Relaxed structures: Ta2N

In Ta2N, one Ta atom in 18 was replaced by Li or Y. All runs used one cell of 27 atoms, in which the atoms and the lattice relaxed.

Ta2N (P-31m), relaxed in BEEF-vdW (VASP):
{"group": "P-31m", "cell": {"a": 5.32, "c": 4.962}, "sites": [["N", "1a", 0, 0, 0], ["N", "2d", "1/3", "2/3", 0.5], ["Ta", "6k", 0, 0.333, 0.2466]]}

Ta2N (P-31m), relaxed in HSEsol (our DFT code):
{"group": "P-31m", "cell": {"a": 5.248, "c": 4.893}, "sites": [["N", "1a", 0, 0, 0], ["N", "2d", "1/3", "2/3", 0.5], ["Ta", "6k", 0, 0.333, 0.2472]]}

Li substituting for Ta in Ta2N (P-31m), 1 in 18, relaxed in r2SCAN (our DFT code):
27
Lattice="5.2193 0 4.887 -2.6448 4.609 4.9246 -2.6448 -4.609 4.9246" pbc="T T T"
Ta 3.451 0 3.59
Ta 0.896 -1.557 3.719
Ta -1.718 0 3.685
Ta 0.896 1.557 3.719
Ta -1.74 -3.099 3.755
Ta -1.74 3.099 3.755
N -0.013 0 4.931
N 5.187 0 4.877
Ta -0.915 -1.544 6.131
Ta 1.713 0 6.147
Ta -0.915 1.544 6.131
N -0.06 -3.037 7.359
N -2.671 -1.565 7.363
N 2.607 -1.566 7.368
N -2.671 1.565 7.363
N 2.607 1.566 7.368
N -0.06 3.037 7.359
Ta -1.749 0 8.543
Ta 0.867 -1.535 8.626
Ta 0.867 1.535 8.626
N -0.072 0 9.834
Ta 1.685 -3.085 10.993
Ta 1.671 0 11.033
Ta 1.685 3.085 10.993
Ta -0.975 -1.545 11.051
Li -3.555 0 11.088
Ta -0.975 1.545 11.051

Li substituting for Ta in Ta2N (P-31m), 1 in 18, relaxed in PBEsol (our DFT code):
27
Lattice="5.2042 0 4.874 -2.63 4.5762 4.9039 -2.63 -4.5762 4.9039" pbc="T T T"
Ta 3.439 0 3.594
Ta -1.736 -3.075 3.734
Ta 0.892 -1.544 3.697
Ta -1.715 0 3.67
Ta 0.892 1.544 3.697
Ta -1.736 3.075 3.734
N -0.008 0 4.906
N 5.182 0 4.874
Ta -0.9 -1.532 6.112
Ta 1.717 0 6.123
Ta -0.9 1.532 6.112
N -0.052 -3.028 7.328
N 2.602 -1.553 7.343
N -2.655 -1.548 7.336
N -2.655 1.548 7.336
N 2.602 1.553 7.343
N -0.052 3.028 7.328
Ta -1.742 0 8.515
Ta 0.867 -1.524 8.589
Ta 0.867 1.524 8.589
N -0.06 0 9.795
Ta 1.695 -3.063 10.962
Ta -0.955 -1.534 11.011
Li -3.529 0 11.041
Ta 1.678 0 10.995
Ta -0.955 1.534 11.011
Ta 1.695 3.063 10.962

Li substituting for Ta in Ta2N (P-31m), 1 in 18, relaxed in BEEF-vdW (VASP):
27
Lattice="5.2515 0 4.9184 -2.6593 4.6283 4.9544 -2.6593 -4.6283 4.9544" pbc="T T T"
Ta 3.473 0 3.627
Ta 0.9 -1.562 3.74
Ta -1.733 0 3.713
Ta 0.9 1.562 3.74
Ta -1.754 -3.112 3.778
Ta -1.754 3.112 3.778
N 5.236 0 4.925
N -0.013 0 4.96
Ta -0.915 -1.549 6.172
Ta 1.726 0 6.184
Ta -0.915 1.549 6.172
N -0.064 -3.068 7.395
N -2.688 -1.569 7.41
N 2.623 -1.572 7.416
N -2.688 1.569 7.41
N 2.623 1.572 7.416
N -0.064 3.068 7.395
Ta -1.763 0 8.602
Ta 0.87 -1.544 8.677
Ta 0.87 1.544 8.677
N -0.068 0 9.891
Ta 1.7 -3.098 11.064
Ta -0.976 -1.552 11.117
Li -3.556 0 11.133
Ta 1.685 0 11.099
Ta -0.976 1.552 11.117
Ta 1.7 3.098 11.064

Li substituting for Ta in Ta2N (P-31m), 1 in 18, relaxed in r2SCAN+SOC (our DFT code):
27
Lattice="5.2175 0 4.8857 -2.6429 4.606 4.9222 -2.6429 -4.606 4.9222" pbc="T T T"
Ta 3.45 0 3.591
Ta 0.895 -1.555 3.717
Ta -1.718 0 3.683
Ta 0.895 1.555 3.717
Ta -1.739 -3.096 3.753
Ta -1.739 3.096 3.753
N -0.013 0 4.929
N 5.186 0 4.877
Ta -0.912 -1.543 6.128
Ta 1.713 0 6.144
Ta -0.912 1.543 6.128
N -0.058 -3.037 7.356
N -2.669 -1.564 7.359
N 2.606 -1.565 7.365
N -2.669 1.564 7.359
N 2.606 1.565 7.365
N -0.058 3.037 7.356
Ta -1.748 0 8.541
Ta 0.867 -1.535 8.623
Ta 0.867 1.535 8.623
N -0.07 0 9.83
Ta 1.686 -3.083 10.988
Ta -0.972 -1.544 11.046
Ta 1.672 0 11.03
Ta -0.972 1.544 11.046
Ta 1.686 3.083 10.988
Li -3.551 0 11.082

Li substituting for Ta in Ta2N (P-31m), 1 in 18, relaxed in HSEsol (our DFT code):
27
Lattice="5.1749 0 4.8488 -2.6232 4.5729 4.8871 -2.6232 -4.5729 4.8871" pbc="T T T"
Ta 3.423 0 3.556
Ta -1.723 -3.074 3.723
Ta 0.89 -1.544 3.688
Ta -1.705 0 3.656
Ta 0.89 1.544 3.688
Ta -1.723 3.074 3.723
N 5.14 0 4.836
N -0.013 0 4.893
Ta -0.909 -1.533 6.085
Ta 1.698 0 6.103
Ta -0.909 1.533 6.085
N -0.059 -3.011 7.303
N -2.648 -1.553 7.307
N 2.585 -1.553 7.311
N -2.648 1.553 7.307
N 2.585 1.553 7.311
N -0.059 3.011 7.303
Ta -1.736 0 8.476
Ta 0.86 -1.523 8.559
Ta 0.86 1.523 8.559
N -0.073 0 9.759
Ta 1.67 -3.062 10.91
Ta 1.67 3.062 10.91
Ta -0.969 -1.533 10.97
Li -3.53 0 11.003
Ta 1.653 0 10.953
Ta -0.969 1.533 10.97

Li substituting for Ta in Ta2N (P-31m), 1 in 18, relaxed in HSE06 (our DFT code):
27
Lattice="5.2034 0 4.8742 -2.6379 4.6031 4.9129 -2.6379 -4.6031 4.9129" pbc="T T T"
Ta 3.442 0 3.57
Ta -1.732 -3.094 3.745
Ta 0.895 -1.555 3.71
Ta -1.713 0 3.676
Ta 0.895 1.555 3.71
Ta -1.732 3.094 3.745
N -0.013 0 4.921
N 5.165 0 4.857
Ta -0.915 -1.545 6.116
Ta 1.705 0 6.136
Ta -0.915 1.545 6.116
N -0.06 -3.027 7.343
N -2.663 -1.566 7.345
N 2.599 -1.563 7.35
N -2.663 1.566 7.345
N 2.599 1.563 7.35
N -0.06 3.027 7.343
Ta -1.744 0 8.519
Ta 0.866 -1.534 8.607
Ta 0.866 1.534 8.607
N -0.075 0 9.812
Ta 1.678 -3.082 10.963
Ta -0.975 -1.544 11.028
Ta 1.661 0 11.01
Ta -0.975 1.544 11.028
Ta 1.678 3.082 10.963
Li -3.55 0 11.06

Y substituting for Ta in Ta2N (P-31m), 1 in 18, relaxed in r2SCAN (our DFT code):
27
Lattice="5.3467 0 4.985 -2.6361 4.6166 4.9454 -2.6361 -4.6166 4.9454" pbc="T T T"
Ta -1.779 -3.079 3.686
Ta -1.73 0 3.732
Ta 3.54 0 3.712
Ta -1.779 3.079 3.686
Ta 0.904 -1.596 3.806
Ta 0.904 1.596 3.806
N 5.253 0 4.9
N 0.038 0 4.97
Ta -0.844 -1.489 6.23
Ta 1.815 0 6.208
Ta -0.844 1.489 6.23
N -2.64 -1.553 7.414
N -2.64 1.553 7.414
N 0.054 -3.003 7.493
N 2.718 -1.526 7.455
N 2.718 1.526 7.455
N 0.054 3.003 7.493
Ta -1.695 0 8.632
Ta 0.951 -1.521 8.705
Ta 0.951 1.521 8.705
N 0.058 0 9.923
Ta 1.802 -3.049 11.098
Ta -0.815 -1.556 11.135
Y -3.498 0 11.102
Ta 1.835 0 11.146
Ta -0.815 1.556 11.135
Ta 1.802 3.049 11.098

Y substituting for Ta in Ta2N (P-31m), 1 in 18, relaxed in PBEsol (our DFT code):
27
Lattice="5.3198 0 4.9652 -2.621 4.5894 4.9237 -2.621 -4.5894 4.9237" pbc="T T T"
Ta -1.771 -3.062 3.668
Ta -1.719 0 3.709
Ta 3.518 0 3.699
Ta -1.771 3.062 3.668
Ta 0.901 -1.584 3.779
Ta 0.901 1.584 3.779
N 0.04 0 4.942
N 5.229 0 4.887
Ta -0.838 -1.484 6.199
Ta 1.805 0 6.181
Ta -0.838 1.484 6.199
N -2.622 -1.541 7.384
N 2.702 -1.514 7.425
N -2.622 1.541 7.384
N 2.702 1.514 7.425
N 0.057 -2.988 7.458
N 0.057 2.988 7.458
Ta -1.684 0 8.595
Ta 0.949 -1.511 8.67
Ta 0.949 1.511 8.67
N 0.054 0 9.886
Ta 1.798 -3.034 11.06
Ta -0.808 -1.548 11.094
Y -3.474 0 11.053
Ta 1.826 0 11.105
Ta -0.808 1.548 11.094
Ta 1.798 3.034 11.06

Y substituting for Ta in Ta2N (P-31m), 1 in 18, relaxed in BEEF-vdW (VASP):
27
Lattice="5.374 0 5.0138 -2.6503 4.6417 4.9748 -2.6503 -4.6417 4.9748" pbc="T T T"
Ta -1.789 -3.094 3.71
Ta 3.559 0 3.738
Ta -1.789 3.094 3.71
Ta 0.909 -1.603 3.826
Ta -1.741 0 3.753
Ta 0.909 1.603 3.826
N 5.284 0 4.933
N 0.037 0 4.995
Ta 1.822 0 6.242
Ta -0.85 -1.5 6.262
Ta -0.85 1.5 6.262
N 0.054 -3.022 7.534
N -2.653 -1.561 7.459
N 2.73 -1.533 7.499
N 2.73 1.533 7.499
N -2.653 1.561 7.459
N 0.054 3.022 7.534
Ta -1.706 0 8.686
Ta 0.954 -1.53 8.758
Ta 0.954 1.53 8.758
N 0.055 0 9.983
Ta 1.811 -3.066 11.164
Ta -0.82 -1.565 11.2
Y -3.517 0 11.17
Ta 1.842 0 11.213
Ta -0.82 1.565 11.2
Ta 1.811 3.066 11.164

Y substituting for Ta in Ta2N (P-31m), 1 in 18, relaxed in r2SCAN+SOC (our DFT code):
27
Lattice="5.3429 0 4.9814 -2.6349 4.6156 4.9425 -2.6349 -4.6156 4.9425" pbc="T T T"
Ta -1.778 -3.076 3.685
Ta -1.729 0 3.729
Ta 3.538 0 3.71
Ta -1.778 3.076 3.685
Ta 0.903 -1.595 3.803
Ta 0.903 1.595 3.803
N 5.25 0 4.897
N 0.037 0 4.967
Ta -0.845 -1.49 6.225
Ta 1.813 0 6.204
Ta -0.845 1.49 6.225
N -2.639 -1.553 7.41
N -2.639 1.553 7.41
N 0.054 -3.003 7.487
N 2.715 -1.525 7.45
N 2.715 1.525 7.45
N 0.054 3.003 7.487
Ta -1.695 0 8.626
Ta 0.95 -1.52 8.699
Ta 0.95 1.52 8.699
N 0.057 0 9.917
Ta 1.799 -3.048 11.091
Ta -0.815 -1.556 11.128
Y -3.497 0 11.096
Ta 1.832 0 11.14
Ta -0.815 1.556 11.128
Ta 1.799 3.048 11.091

Y substituting for Ta in Ta2N (P-31m), 1 in 18, relaxed in HSEsol (our DFT code):
27
Lattice="5.303 0 4.9446 -2.6151 4.5767 4.9059 -2.6151 -4.5767 4.9059" pbc="T T T"
Ta -1.764 -3.053 3.656
Ta -1.72 0 3.704
Ta 3.51 0 3.68
Ta -1.764 3.053 3.656
Ta 0.898 -1.581 3.773
Ta 0.898 1.581 3.773
N 0.037 0 4.932
N 5.212 0 4.863
Ta -0.837 -1.477 6.185
Ta 1.8 0 6.163
Ta -0.837 1.477 6.185
N 0.053 -2.982 7.43
N -2.62 -1.54 7.355
N 2.696 -1.515 7.395
N -2.62 1.54 7.355
N 2.696 1.515 7.395
N 0.053 2.982 7.43
Ta 0.943 -1.507 8.631
Ta -1.686 0 8.558
Ta 0.943 1.507 8.631
N 0.055 0 9.842
Ta 1.787 -3.024 11.013
Ta -0.812 -1.543 11.046
Y -3.47 0 11.012
Ta -0.812 1.543 11.046
Ta 1.787 3.024 11.013
Ta 1.82 0 11.055

Y substituting for Ta in Ta2N (P-31m), 1 in 18, relaxed in HSE06 (our DFT code):
27
Lattice="5.3332 0 4.9706 -2.6307 4.6068 4.9323 -2.6307 -4.6068 4.9323" pbc="T T T"
Ta -1.773 -3.071 3.677
Ta -1.73 0 3.726
Ta 3.532 0 3.699
Ta -1.773 3.071 3.677
Ta 0.903 -1.593 3.798
Ta 0.903 1.593 3.798
N 5.242 0 4.887
N 0.036 0 4.961
Ta -0.842 -1.485 6.22
Ta 1.81 0 6.197
Ta -0.842 1.485 6.22
N -2.637 -1.551 7.394
N 2.712 -1.525 7.434
N 2.712 1.525 7.434
N -2.637 1.551 7.394
N 0.052 -3.001 7.471
N 0.052 3.001 7.471
Ta -1.697 0 8.603
Ta 0.947 -1.518 8.676
Ta 0.947 1.518 8.676
N 0.055 0 9.893
Ta 1.796 -3.041 11.067
Ta -0.818 -1.553 11.102
Y -3.493 0 11.074
Ta 1.83 0 11.112
Ta -0.818 1.553 11.102
Ta 1.796 3.041 11.067
